Relaxed structures: CaAl2

One point defect at a time was put into CaAl2: Al vacancy; Ca-on-Al antisite; O interstitial. The perfect cell has 24 atoms. Its lattice was held, and the atoms relaxed.

A neutral Al vacancy in CaAl2 (Fd-3m), 24-atom cell, relaxed in PBEsol (VASP):
{"group": "R-3m", "cell": {"a": 11.242, "c": 13.768}, "sites": [["Al", "9e", 0, 0.5, 0], ["Al", "18g", 0, 0.2506, 0.5], ["Al", "18h", 0.0822, 0.1644, 0.1698], ["Ca", "6c", 0, 0, 0.3787], ["Ca", "18h", 0.0012, 0.5006, 0.3759]]}

A neutral Ca-on-Al antisite in CaAl2 (Fd-3m), 24-atom cell, relaxed in PBEsol (VASP):
{"group": "R-3m", "cell": {"a": 11.242, "c": 13.768}, "sites": [["Al", "9e", 0, 0.5, 0], ["Al", "18g", 0, 0.2471, 0.5], ["Al", "18h", 0.0862, 0.1723, 0.1746], ["Ca", "3a", 0, 0, 0], ["Ca", "6c", 0, 0, 0.3784], ["Ca", "18h", 0.0079, 0.5039, 0.3762]]}

A neutral O interstitial in CaAl2 (Fd-3m), 24-atom cell, relaxed in PBEsol (VASP):
25
Lattice="0 7.949 0 0 0 7.949 7.949 0 0" pbc="T T T"
Ca 0.021 3.974 0.021
Ca 3.997 7.943 0.024
Al 1.015 0.991 1.015
Al 2.995 2.975 1.02
Al 5.044 4.95 0.953
Al 7.005 6.923 0.989
Ca 5.993 1.978 2.003
Ca 2.117 5.95 2.117
Al 7.045 4.944 2.944
Al 5.072 7.02 2.917
Al 2.997 0.996 2.997
Al 1.02 2.975 2.995
Ca 3.995 3.84 3.995
O 4.032 6.008 4.032
Ca 0.024 7.943 3.997
Al 4.997 1.006 4.997
Al 6.977 2.979 4.999
Al 0.953 4.95 5.044
Al 2.917 7.02 5.072
Ca 5.865 5.952 5.865
Ca 2.003 1.978 5.993
Al 6.978 0.992 6.978
Al 4.999 2.979 6.977
Al 2.944 4.944 7.045
Al 0.989 6.923 7.005
